Computed properties of TaV2P3 (P-6m2)

This crystal was built from WMo2P3 (P-6m2; itself made from MoP by substitution) by replacing W by Ta, then replacing Mo by V.

How was it computed?
The geometry is from PBE (420 eV cutoff) under symmetry constraints. Values from the machine-learned potential SevenNet-l3i5 follow a separate relaxation.

Computing times, on virtual CPUs of a shared Intel Xeon (Granite Rapids) server
Method | k-points | One run
PBE | 14×14×4 | 59 s on 1 CPU
r2SCAN+SOC | 14×14×4 | 5.5 min on 1 CPU
SevenNet-l3i5 | n/a | under 1 s on 1 CPU
One run is the wall time to compute the 6-atom cell from scratch, at fixed geometry with those k-points, plus any analysis of its bands, orbitals and charges, which differs between methods.

The density of states is a broadened average over interpolated bands, and can be 20% or more from the value at the Fermi level itself. The formation energy's elemental references include orthorhombic P.

Where are the atoms?
The crystal is hexagonal (P-6m2). Its primitive cell in JSON:
{"lattice_angstrom": [[3.2086, 0.0, 0.0], [-1.6043, 2.7788, 0.0], [0.0, 0.0, 9.6117]], "species": ["P", "P", "P", "V", "V", "Ta"], "fractional": [[0.3333, 0.6667, 0.0], [0.3333, 0.6667, 0.3194], [0.3333, 0.6667, 0.6806], [0.0, 0.0, 0.8391], [0.0, 0.0, 0.1609], [0.0, 0.0, 0.5]]}

What is known of its stability?
At 0 K, PBE finds no imaginary vibration at the zone centre.

What does the calculation predict?
Property | PBE | SevenNet-l3i5
Formation energy (eV/atom) | −0.858 | −0.834
Volume per atom (Å³) | 14.28 | 14.64
Bulk modulus (GPa) | 180 | 170
Density of states at E_F (states/eV per atom) | 0.28 | n/a
Shear modulus (GPa) | 115 | 95
Highest phonon at Γ (cm⁻¹) | 410 | 396

It has no band gap in PBE, and the states at the Fermi level are mainly V d.